Relaxed structures: Ta3MoC4

In Ta3MoC4, every Mo atom was replaced by Ti, V, Zr or W. Each began in the structure of Ta3MoC4, and the atoms and the lattice relaxed within its symmetry.

Ta3MoC4 (Pm-3m), relaxed in TM (VASP):
{"group": "Pm-3m", "cell": {"a": 4.428}, "sites": [["C", "1b", 0.5, 0.5, 0.5], ["C", "3d", 0, 0, 0.5], ["Mo", "1a", 0, 0, 0], ["Ta", "3c", 0, 0.5, 0.5]]}

Ta3MoC4 (Pm-3m), relaxed in MS2 (VASP):
{"group": "Pm-3m", "cell": {"a": 4.426}, "sites": [["C", "1b", 0.5, 0.5, 0.5], ["C", "3d", 0, 0, 0.5], ["Mo", "1a", 0, 0, 0], ["Ta", "3c", 0, 0.5, 0.5]]}

Ta3MoC4 (Pm-3m), relaxed in HSE06 (VASP):
{"group": "Pm-3m", "cell": {"a": 4.42}, "sites": [["C", "1b", 0.5, 0.5, 0.5], ["C", "3d", 0, 0, 0.5], ["Mo", "1a", 0, 0, 0], ["Ta", "3c", 0, 0.5, 0.5]]}

Ta3MoC4 (Pm-3m), relaxed in optB88-vdW (SIESTA):
{"group": "Pm-3m", "cell": {"a": 4.461}, "sites": [["C", "1b", 0.5, 0.5, 0.5], ["C", "3d", 0, 0, 0.5], ["Mo", "1a", 0, 0, 0], ["Ta", "3c", 0, 0.5, 0.5]]}

Ta3TiC4 (Pm-3m), relaxed in r2SCAN (VASP):
{"group": "Pm-3m", "cell": {"a": 4.438}, "sites": [["C", "1b", 0.5, 0.5, 0.5], ["C", "3d", 0, 0, 0.5], ["Ta", "3c", 0, 0.5, 0.5], ["Ti", "1a", 0, 0, 0]]}

Ta3TiC4 (Pm-3m), relaxed in TM (VASP):
{"group": "Pm-3m", "cell": {"a": 4.422}, "sites": [["C", "1b", 0.5, 0.5, 0.5], ["C", "3d", 0, 0, 0.5], ["Ta", "3c", 0, 0.5, 0.5], ["Ti", "1a", 0, 0, 0]]}

Ta3TiC4 (Pm-3m), relaxed in MS2 (VASP):
{"group": "Pm-3m", "cell": {"a": 4.42}, "sites": [["C", "1b", 0.5, 0.5, 0.5], ["C", "3d", 0, 0, 0.5], ["Ta", "3c", 0, 0.5, 0.5], ["Ti", "1a", 0, 0, 0]]}

Ta3TiC4 (Pm-3m), relaxed in HSE06 (VASP):
{"group": "Pm-3m", "cell": {"a": 4.415}, "sites": [["C", "1b", 0.5, 0.5, 0.5], ["C", "3d", 0, 0, 0.5], ["Ta", "3c", 0, 0.5, 0.5], ["Ti", "1a", 0, 0, 0]]}

Ta3VC4 (Pm-3m), relaxed in r2SCAN (VASP):
{"group": "Pm-3m", "cell": {"a": 4.41}, "sites": [["C", "1b", 0.5, 0.5, 0.5], ["C", "3d", 0, 0, 0.5], ["Ta", "3c", 0, 0.5, 0.5], ["V", "1a", 0, 0, 0]]}

Ta3VC4 (Pm-3m), relaxed in TM (VASP):
{"group": "Pm-3m", "cell": {"a": 4.394}, "sites": [["C", "1b", 0.5, 0.5, 0.5], ["C", "3d", 0, 0, 0.5], ["Ta", "3c", 0, 0.5, 0.5], ["V", "1a", 0, 0, 0]]}

Ta3VC4 (Pm-3m), relaxed in MS2 (VASP):
{"group": "Pm-3m", "cell": {"a": 4.391}, "sites": [["C", "1b", 0.5, 0.5, 0.5], ["C", "3d", 0, 0, 0.5], ["Ta", "3c", 0, 0.5, 0.5], ["V", "1a", 0, 0, 0]]}

ZrTa3C4 (Pm-3m), relaxed in r2SCAN (VASP):
{"group": "Pm-3m", "cell": {"a": 4.52}, "sites": [["C", "1b", 0.5, 0.5, 0.5], ["C", "3d", 0, 0, 0.5], ["Ta", "3c", 0, 0.5, 0.5], ["Zr", "1a", 0, 0, 0]]}

ZrTa3C4 (Pm-3m), relaxed in TM (VASP):
{"group": "Pm-3m", "cell": {"a": 4.502}, "sites": [["C", "1b", 0.5, 0.5, 0.5], ["C", "3d", 0, 0, 0.5], ["Ta", "3c", 0, 0.5, 0.5], ["Zr", "1a", 0, 0, 0]]}

ZrTa3C4 (Pm-3m), relaxed in MS2 (VASP):
{"group": "Pm-3m", "cell": {"a": 4.501}, "sites": [["C", "1b", 0.5, 0.5, 0.5], ["C", "3d", 0, 0, 0.5], ["Ta", "3c", 0, 0.5, 0.5], ["Zr", "1a", 0, 0, 0]]}

ZrTa3C4 (Pm-3m), relaxed in HSE06 (VASP):
{"group": "Pm-3m", "cell": {"a": 4.499}, "sites": [["C", "1b", 0.5, 0.5, 0.5], ["C", "3d", 0, 0, 0.5], ["Ta", "3c", 0, 0.5, 0.5], ["Zr", "1a", 0, 0, 0]]}

Ta3WC4 (Pm-3m), relaxed in r2SCAN (VASP):
{"group": "Pm-3m", "cell": {"a": 4.442}, "sites": [["C", "1b", 0.5, 0.5, 0.5], ["C", "3d", 0, 0, 0.5], ["Ta", "3c", 0, 0.5, 0.5], ["W", "1a", 0, 0, 0]]}

Ta3WC4 (Pm-3m), relaxed in TM (VASP):
{"group": "Pm-3m", "cell": {"a": 4.426}, "sites": [["C", "1b", 0.5, 0.5, 0.5], ["C", "3d", 0, 0, 0.5], ["Ta", "3c", 0, 0.5, 0.5], ["W", "1a", 0, 0, 0]]}

Ta3WC4 (Pm-3m), relaxed in MS2 (VASP):
{"group": "Pm-3m", "cell": {"a": 4.423}, "sites": [["C", "1b", 0.5, 0.5, 0.5], ["C", "3d", 0, 0, 0.5], ["Ta", "3c", 0, 0.5, 0.5], ["W", "1a", 0, 0, 0]]}

Ta3WC4 (Pm-3m), relaxed in HSE06 (VASP):
{"group": "Pm-3m", "cell": {"a": 4.42}, "sites": [["C", "1b", 0.5, 0.5, 0.5], ["C", "3d", 0, 0, 0.5], ["Ta", "3c", 0, 0.5, 0.5], ["W", "1a", 0, 0, 0]]}

Ta3WC4 (Pm-3m), relaxed in optB88-vdW (SIESTA):
{"group": "Pm-3m", "cell": {"a": 4.461}, "sites": [["C", "1b", 0.5, 0.5, 0.5], ["C", "3d", 0, 0, 0.5], ["Ta", "3c", 0, 0.5, 0.5], ["W", "1a", 0, 0, 0]]}

ZrTa3C4 (Pm-3m), held on the lattice of Ta3MoC4, relaxed in r2SCAN (VASP):
{"group": "Pm-3m", "cell": {"a": 4.444}, "sites": [["C", "1b", 0.5, 0.5, 0.5], ["C", "3d", 0, 0, 0.5], ["Ta", "3c", 0, 0.5, 0.5], ["Zr", "1a", 0, 0, 0]]}

ZrTa3C4 (Pm-3m), held on the lattice of Ta3MoC4, relaxed in PBEsol (Quantum ESPRESSO):
{"group": "Pm-3m", "cell": {"a": 4.413}, "sites": [["C", "1b", 0.5, 0.5, 0.5], ["C", "3d", 0, 0, 0.5], ["Ta", "3c", 0, 0.5, 0.5], ["Zr", "1a", 0, 0, 0]]}

ZrTa3C4 (Pm-3m), held on the lattice of Ta3MoC4, relaxed in TM (VASP):
{"group": "Pm-3m", "cell": {"a": 4.428}, "sites": [["C", "1b", 0.5, 0.5, 0.5], ["C", "3d", 0, 0, 0.5], ["Ta", "3c", 0, 0.5, 0.5], ["Zr", "1a", 0, 0, 0]]}

ZrTa3C4 (Pm-3m), held on the lattice of Ta3MoC4, relaxed in MS2 (VASP):
{"group": "Pm-3m", "cell": {"a": 4.426}, "sites": [["C", "1b", 0.5, 0.5, 0.5], ["C", "3d", 0, 0, 0.5], ["Ta", "3c", 0, 0.5, 0.5], ["Zr", "1a", 0, 0, 0]]}

ZrTa3C4 (Pm-3m), held on the lattice of Ta3MoC4, relaxed in HSE06 (VASP):
{"group": "Pm-3m", "cell": {"a": 4.42}, "sites": [["C", "1b", 0.5, 0.5, 0.5], ["C", "3d", 0, 0, 0.5], ["Ta", "3c", 0, 0.5, 0.5], ["Zr", "1a", 0, 0, 0]]}
